Relaxed structures: CoPtNi2Si4

Biaxial strain was applied to CoPtNi2Si4 in the (001) plane. Positive strain is tensile. Indices refer to the conventional cell of the ordered crystal (I4mm). The atoms and the rest of the lattice relaxed, so that the only stress is the imposed one.

CoPtNi2Si4 (I4mm), relaxed in r2SCAN:
{"group": "I4mm", "cell": {"a": 3.66, "c": 14.338}, "sites": [["Co", "2a", 0, 0, 0.4772], ["Ni", "2a", 0, 0, 0.0157], ["Ni", "2a", 0, 0, 0.2885], ["Pt", "2a", 0, 0, 0.7262], ["Si", "4b", 0, 0.5, 0.1118], ["Si", "4b", 0, 0.5, 0.3844]]}

CoPtNi2Si4 (I4mm), relaxed in r2SCAN+rVV10+SOC:
{"group": "I4mm", "cell": {"a": 3.653, "c": 14.25}, "sites": [["Co", "2a", 0, 0, 0.4774], ["Ni", "2a", 0, 0, 0.0153], ["Ni", "2a", 0, 0, 0.2874], ["Pt", "2a", 0, 0, 0.7273], ["Si", "4b", 0, 0.5, 0.1122], ["Si", "4b", 0, 0.5, 0.3841]]}

CoPtNi2Si4 (I4mm), relaxed in HSE06:
{"group": "I4mm", "cell": {"a": 3.657, "c": 14.241}, "sites": [["Co", "2a", 0, 0, 0.4756], ["Ni", "2a", 0, 0, 0.0173], ["Ni", "2a", 0, 0, 0.2869], ["Pt", "2a", 0, 0, 0.7268], ["Si", "4b", 0, 0.5, 0.1128], ["Si", "4b", 0, 0.5, 0.3839]]}

CoPtNi2Si4 (I4mm), -2.4% biaxial strain in the (001) plane, relaxed in r2SCAN:
{"group": "I4mm", "cell": {"a": 3.572, "c": 14.69}, "sites": [["Co", "2a", 0, 0, 0.4783], ["Ni", "2a", 0, 0, 0.0153], ["Ni", "2a", 0, 0, 0.289], ["Pt", "2a", 0, 0, 0.7254], ["Si", "4b", 0, 0.5, 0.1112], ["Si", "4b", 0, 0.5, 0.3848]]}

CoPtNi2Si4 (I4mm), -2.4% biaxial strain in the (001) plane, relaxed in PBEsol:
{"group": "I4mm", "cell": {"a": 3.579, "c": 14.559}, "sites": [["Co", "2a", 0, 0, 0.4781], ["Ni", "2a", 0, 0, 0.0153], ["Ni", "2a", 0, 0, 0.2865], ["Pt", "2a", 0, 0, 0.7272], ["Si", "4b", 0, 0.5, 0.1123], ["Si", "4b", 0, 0.5, 0.3841]]}

CoPtNi2Si4 (I4mm), -2.4% biaxial strain in the (001) plane, relaxed in r2SCAN+rVV10+SOC:
{"group": "I4mm", "cell": {"a": 3.566, "c": 14.603}, "sites": [["Co", "2a", 0, 0, 0.4784], ["Ni", "2a", 0, 0, 0.0151], ["Ni", "2a", 0, 0, 0.288], ["Pt", "2a", 0, 0, 0.7264], ["Si", "4b", 0, 0.5, 0.1117], ["Si", "4b", 0, 0.5, 0.3844]]}

CoPtNi2Si4 (I4mm), -2.4% biaxial strain in the (001) plane, relaxed in HISS:
{"group": "I4mm", "cell": {"a": 3.549, "c": 14.498}, "sites": [["Co", "2a", 0, 0, 0.476], ["Ni", "2a", 0, 0, 0.0168], ["Ni", "2a", 0, 0, 0.2883], ["Pt", "2a", 0, 0, 0.7262], ["Si", "4b", 0, 0.5, 0.112], ["Si", "4b", 0, 0.5, 0.3844]]}

CoPtNi2Si4 (I4mm), -2.4% biaxial strain in the (001) plane, relaxed in HSE06:
{"group": "I4mm", "cell": {"a": 3.569, "c": 14.599}, "sites": [["Co", "2a", 0, 0, 0.4761], ["Ni", "2a", 0, 0, 0.0173], ["Ni", "2a", 0, 0, 0.2877], ["Pt", "2a", 0, 0, 0.726], ["Si", "4b", 0, 0.5, 0.1124], ["Si", "4b", 0, 0.5, 0.3841]]}

CoPtNi2Si4 (I4mm), -1.2% biaxial strain in the (001) plane, relaxed in r2SCAN:
{"group": "I4mm", "cell": {"a": 3.616, "c": 14.515}, "sites": [["Co", "2a", 0, 0, 0.4777], ["Ni", "2a", 0, 0, 0.0155], ["Ni", "2a", 0, 0, 0.2888], ["Pt", "2a", 0, 0, 0.7258], ["Si", "4b", 0, 0.5, 0.1115], ["Si", "4b", 0, 0.5, 0.3846]]}

CoPtNi2Si4 (I4mm), -1.2% biaxial strain in the (001) plane, relaxed in PBEsol:
{"group": "I4mm", "cell": {"a": 3.623, "c": 14.373}, "sites": [["Co", "2a", 0, 0, 0.4776], ["Ni", "2a", 0, 0, 0.0154], ["Ni", "2a", 0, 0, 0.2862], ["Pt", "2a", 0, 0, 0.7278], ["Si", "4b", 0, 0.5, 0.1126], ["Si", "4b", 0, 0.5, 0.3839]]}

CoPtNi2Si4 (I4mm), -1.2% biaxial strain in the (001) plane, relaxed in r2SCAN+rVV10+SOC:
{"group": "I4mm", "cell": {"a": 3.609, "c": 14.426}, "sites": [["Co", "2a", 0, 0, 0.4779], ["Ni", "2a", 0, 0, 0.0152], ["Ni", "2a", 0, 0, 0.2877], ["Pt", "2a", 0, 0, 0.7269], ["Si", "4b", 0, 0.5, 0.1119], ["Si", "4b", 0, 0.5, 0.3842]]}

CoPtNi2Si4 (I4mm), -1.2% biaxial strain in the (001) plane, relaxed in HISS:
{"group": "I4mm", "cell": {"a": 3.593, "c": 14.326}, "sites": [["Co", "2a", 0, 0, 0.4759], ["Ni", "2a", 0, 0, 0.0169], ["Ni", "2a", 0, 0, 0.2879], ["Pt", "2a", 0, 0, 0.7265], ["Si", "4b", 0, 0.5, 0.1122], ["Si", "4b", 0, 0.5, 0.3843]]}

CoPtNi2Si4 (I4mm), -1.2% biaxial strain in the (001) plane, relaxed in HSE06:
{"group": "I4mm", "cell": {"a": 3.613, "c": 14.423}, "sites": [["Co", "2a", 0, 0, 0.4758], ["Ni", "2a", 0, 0, 0.0173], ["Ni", "2a", 0, 0, 0.2873], ["Pt", "2a", 0, 0, 0.7264], ["Si", "4b", 0, 0.5, 0.1126], ["Si", "4b", 0, 0.5, 0.384]]}

CoPtNi2Si4 (I4mm), +1.2% biaxial strain in the (001) plane, relaxed in r2SCAN:
{"group": "I4mm", "cell": {"a": 3.704, "c": 14.159}, "sites": [["Co", "2a", 0, 0, 0.4769], ["Ni", "2a", 0, 0, 0.0158], ["Ni", "2a", 0, 0, 0.2881], ["Pt", "2a", 0, 0, 0.7266], ["Si", "4b", 0, 0.5, 0.112], ["Si", "4b", 0, 0.5, 0.3843]]}

CoPtNi2Si4 (I4mm), +1.2% biaxial strain in the (001) plane, relaxed in PBEsol:
{"group": "I4mm", "cell": {"a": 3.711, "c": 13.99}, "sites": [["Co", "2a", 0, 0, 0.4773], ["Ni", "2a", 0, 0, 0.0151], ["Ni", "2a", 0, 0, 0.2853], ["Pt", "2a", 0, 0, 0.7288], ["Si", "4b", 0, 0.5, 0.113], ["Si", "4b", 0, 0.5, 0.3838]]}

CoPtNi2Si4 (I4mm), +1.2% biaxial strain in the (001) plane, relaxed in r2SCAN+rVV10+SOC:
{"group": "I4mm", "cell": {"a": 3.697, "c": 14.071}, "sites": [["Co", "2a", 0, 0, 0.4772], ["Ni", "2a", 0, 0, 0.0154], ["Ni", "2a", 0, 0, 0.287], ["Pt", "2a", 0, 0, 0.7277], ["Si", "4b", 0, 0.5, 0.1124], ["Si", "4b", 0, 0.5, 0.384]]}

CoPtNi2Si4 (I4mm), +1.2% biaxial strain in the (001) plane, relaxed in HISS:
{"group": "I4mm", "cell": {"a": 3.68, "c": 13.968}, "sites": [["Co", "2a", 0, 0, 0.4755], ["Ni", "2a", 0, 0, 0.0171], ["Ni", "2a", 0, 0, 0.2869], ["Pt", "2a", 0, 0, 0.7272], ["Si", "4b", 0, 0.5, 0.1127], ["Si", "4b", 0, 0.5, 0.384]]}

CoPtNi2Si4 (I4mm), +1.2% biaxial strain in the (001) plane, relaxed in HSE06:
{"group": "I4mm", "cell": {"a": 3.701, "c": 14.058}, "sites": [["Co", "2a", 0, 0, 0.4754], ["Ni", "2a", 0, 0, 0.0175], ["Ni", "2a", 0, 0, 0.2864], ["Pt", "2a", 0, 0, 0.7271], ["Si", "4b", 0, 0.5, 0.1131], ["Si", "4b", 0, 0.5, 0.3838]]}

CoPtNi2Si4 (I4mm), +2.4% biaxial strain in the (001) plane, relaxed in r2SCAN:
{"group": "I4mm", "cell": {"a": 3.748, "c": 13.962}, "sites": [["Co", "2a", 0, 0, 0.4771], ["Ni", "2a", 0, 0, 0.0155], ["Ni", "2a", 0, 0, 0.2876], ["Pt", "2a", 0, 0, 0.7269], ["Si", "4b", 0, 0.5, 0.1121], ["Si", "4b", 0, 0.5, 0.3844]]}

CoPtNi2Si4 (I4mm), +2.4% biaxial strain in the (001) plane, relaxed in PBEsol:
{"group": "I4mm", "cell": {"a": 3.755, "c": 13.76}, "sites": [["Co", "2a", 0, 0, 0.4777], ["Ni", "2a", 0, 0, 0.0145], ["Ni", "2a", 0, 0, 0.2843], ["Pt", "2a", 0, 0, 0.7297], ["Si", "4b", 0, 0.5, 0.1131], ["Si", "4b", 0, 0.5, 0.3838]]}

CoPtNi2Si4 (I4mm), +2.4% biaxial strain in the (001) plane, relaxed in r2SCAN+rVV10+SOC:
{"group": "I4mm", "cell": {"a": 3.741, "c": 13.874}, "sites": [["Co", "2a", 0, 0, 0.4773], ["Ni", "2a", 0, 0, 0.0152], ["Ni", "2a", 0, 0, 0.2864], ["Pt", "2a", 0, 0, 0.7281], ["Si", "4b", 0, 0.5, 0.1125], ["Si", "4b", 0, 0.5, 0.384]]}

CoPtNi2Si4 (I4mm), +2.4% biaxial strain in the (001) plane, relaxed in HISS:
{"group": "I4mm", "cell": {"a": 3.723, "c": 13.768}, "sites": [["Co", "2a", 0, 0, 0.4758], ["Ni", "2a", 0, 0, 0.0169], ["Ni", "2a", 0, 0, 0.286], ["Pt", "2a", 0, 0, 0.7276], ["Si", "4b", 0, 0.5, 0.1128], ["Si", "4b", 0, 0.5, 0.384]]}

CoPtNi2Si4 (I4mm), +2.4% biaxial strain in the (001) plane, relaxed in HSE06:
{"group": "I4mm", "cell": {"a": 3.745, "c": 13.86}, "sites": [["Co", "2a", 0, 0, 0.4755], ["Ni", "2a", 0, 0, 0.0174], ["Ni", "2a", 0, 0, 0.2857], ["Pt", "2a", 0, 0, 0.7275], ["Si", "4b", 0, 0.5, 0.1132], ["Si", "4b", 0, 0.5, 0.3838]]}

CoPtNi2Si4 (I4mm), +2.4% biaxial strain in the (001) plane, other dimensions held, relaxed in r2SCAN:
{"group": "I4mm", "cell": {"a": 3.748, "c": 14.339}, "sites": [["Co", "2a", 0, 0, 0.4753], ["Ni", "2a", 0, 0, 0.0172], ["Ni", "2a", 0, 0, 0.29], ["Pt", "2a", 0, 0, 0.7244], ["Si", "4b", 0, 0.5, 0.1119], ["Si", "4b", 0, 0.5, 0.3846]]}

CoPtNi2Si4 (I4mm), +2.4% biaxial strain in the (001) plane, other dimensions held, relaxed in PBEsol:
{"group": "I4mm", "cell": {"a": 3.755, "c": 14.186}, "sites": [["Co", "2a", 0, 0, 0.4754], ["Ni", "2a", 0, 0, 0.0166], ["Ni", "2a", 0, 0, 0.2872], ["Pt", "2a", 0, 0, 0.727], ["Si", "4b", 0, 0.5, 0.113], ["Si", "4b", 0, 0.5, 0.3839]]}

CoPtNi2Si4 (I4mm), +2.4% biaxial strain in the (001) plane, other dimensions held, relaxed in r2SCAN+rVV10+SOC:
{"group": "I4mm", "cell": {"a": 3.741, "c": 14.25}, "sites": [["Co", "2a", 0, 0, 0.4755], ["Ni", "2a", 0, 0, 0.0169], ["Ni", "2a", 0, 0, 0.2889], ["Pt", "2a", 0, 0, 0.7258], ["Si", "4b", 0, 0.5, 0.1124], ["Si", "4b", 0, 0.5, 0.3841]]}

CoPtNi2Si4 (I4mm), +2.4% biaxial strain in the (001) plane, other dimensions held, relaxed in HISS:
{"group": "I4mm", "cell": {"a": 3.723, "c": 14.15}, "sites": [["Co", "2a", 0, 0, 0.4738], ["Ni", "2a", 0, 0, 0.0187], ["Ni", "2a", 0, 0, 0.2884], ["Pt", "2a", 0, 0, 0.7254], ["Si", "4b", 0, 0.5, 0.1127], ["Si", "4b", 0, 0.5, 0.3841]]}

CoPtNi2Si4 (I4mm), +2.4% biaxial strain in the (001) plane, other dimensions held, relaxed in HSE06:
{"group": "I4mm", "cell": {"a": 3.745, "c": 14.242}, "sites": [["Co", "2a", 0, 0, 0.4736], ["Ni", "2a", 0, 0, 0.0191], ["Ni", "2a", 0, 0, 0.2879], ["Pt", "2a", 0, 0, 0.7253], ["Si", "4b", 0, 0.5, 0.1132], ["Si", "4b", 0, 0.5, 0.3839]]}
